Relaxed structures: Ga3AlN4

Biaxial strain was applied to Ga3AlN4 in the (001) plane. Positive strain is tensile. The atoms and the rest of the lattice relaxed, so that the only stress is the imposed one.

Ga3AlN4 (P-43m), relaxed in r2SCAN (VASP):
{"group": "P-43m", "cell": {"a": 4.472}, "sites": [["Al", "1a", 0, 0, 0], ["Ga", "3c", 0, 0.5, 0.5], ["N", "4e", 0.2443, 0.2443, 0.2443]]}

Ga3AlN4 (P-43m), relaxed in MS-B86bl (VASP):
{"group": "P-43m", "cell": {"a": 4.487}, "sites": [["Al", "1a", 0, 0, 0], ["Ga", "3c", 0, 0.5, 0.5], ["N", "4e", 0.2448, 0.2448, 0.2448]]}

Ga3AlN4 (P-43m), +0.8% biaxial strain in the (001) plane, relaxed in r2SCAN (VASP):
{"group": "P-42m", "cell": {"a": 4.507, "c": 4.431}, "sites": [["Al", "1a", 0, 0, 0], ["Ga", "1d", 0.5, 0.5, 0], ["Ga", "2f", 0, 0.5, 0.5], ["N", "4n", 0.2443, 0.2443, 0.2441]]}

Ga3AlN4 (P-43m), +0.8% biaxial strain in the (001) plane, relaxed in MS-B86bl (VASP):
{"group": "P-42m", "cell": {"a": 4.523, "c": 4.449}, "sites": [["Al", "1a", 0, 0, 0], ["Ga", "1d", 0.5, 0.5, 0], ["Ga", "2f", 0, 0.5, 0.5], ["N", "4n", 0.2449, 0.2449, 0.2447]]}

Ga3AlN4 (P-43m), +1.6% biaxial strain in the (001) plane, relaxed in r2SCAN (VASP):
{"group": "P-42m", "cell": {"a": 4.543, "c": 4.39}, "sites": [["Al", "1a", 0, 0, 0], ["Ga", "1d", 0.5, 0.5, 0], ["Ga", "2f", 0, 0.5, 0.5], ["N", "4n", 0.2444, 0.2444, 0.244]]}

Ga3AlN4 (P-43m), +1.6% biaxial strain in the (001) plane, relaxed in MS-B86bl (VASP):
{"group": "P-42m", "cell": {"a": 4.559, "c": 4.409}, "sites": [["Al", "1a", 0, 0, 0], ["Ga", "1d", 0.5, 0.5, 0], ["Ga", "2f", 0, 0.5, 0.5], ["N", "4n", 0.2449, 0.2449, 0.2445]]}

Ga3AlN4 (P-43m), +2.4% biaxial strain in the (001) plane, relaxed in r2SCAN (VASP):
{"group": "P-42m", "cell": {"a": 4.579, "c": 4.348}, "sites": [["Al", "1a", 0, 0, 0], ["Ga", "1d", 0.5, 0.5, 0], ["Ga", "2f", 0, 0.5, 0.5], ["N", "4n", 0.2445, 0.2445, 0.2438]]}

Ga3AlN4 (P-43m), +2.4% biaxial strain in the (001) plane, relaxed in PBEsol (VASP):
{"group": "P-42m", "cell": {"a": 4.573, "c": 4.345}, "sites": [["Al", "1a", 0, 0, 0], ["Ga", "1d", 0.5, 0.5, 0], ["Ga", "2f", 0, 0.5, 0.5], ["N", "4n", 0.2452, 0.2452, 0.2446]]}

Ga3AlN4 (P-43m), +2.4% biaxial strain in the (001) plane, relaxed in MS-B86bl (VASP):
{"group": "P-42m", "cell": {"a": 4.595, "c": 4.37}, "sites": [["Al", "1a", 0, 0, 0], ["Ga", "1d", 0.5, 0.5, 0], ["Ga", "2f", 0, 0.5, 0.5], ["N", "4n", 0.245, 0.245, 0.2443]]}

Ga3AlN4 (P-43m), +2.4% biaxial strain in the (001) plane, other dimensions held, relaxed in r2SCAN (VASP):
{"group": "P-42m", "cell": {"a": 4.579, "c": 4.472}, "sites": [["Al", "1a", 0, 0, 0], ["Ga", "1d", 0.5, 0.5, 0], ["Ga", "2f", 0, 0.5, 0.5], ["N", "4n", 0.2444, 0.2444, 0.2441]]}

Ga3AlN4 (P-43m), +2.4% biaxial strain in the (001) plane, other dimensions held, relaxed in PBEsol (VASP):
{"group": "P-42m", "cell": {"a": 4.573, "c": 4.466}, "sites": [["Al", "1a", 0, 0, 0], ["Ga", "1d", 0.5, 0.5, 0], ["Ga", "2f", 0, 0.5, 0.5], ["N", "4n", 0.2451, 0.2451, 0.2448]]}

Ga3AlN4 (P-43m), +2.4% biaxial strain in the (001) plane, other dimensions held, relaxed in MS-B86bl (VASP):
{"group": "P-42m", "cell": {"a": 4.595, "c": 4.487}, "sites": [["Al", "1a", 0, 0, 0], ["Ga", "1d", 0.5, 0.5, 0], ["Ga", "2f", 0, 0.5, 0.5], ["N", "4n", 0.2448, 0.2448, 0.2445]]}
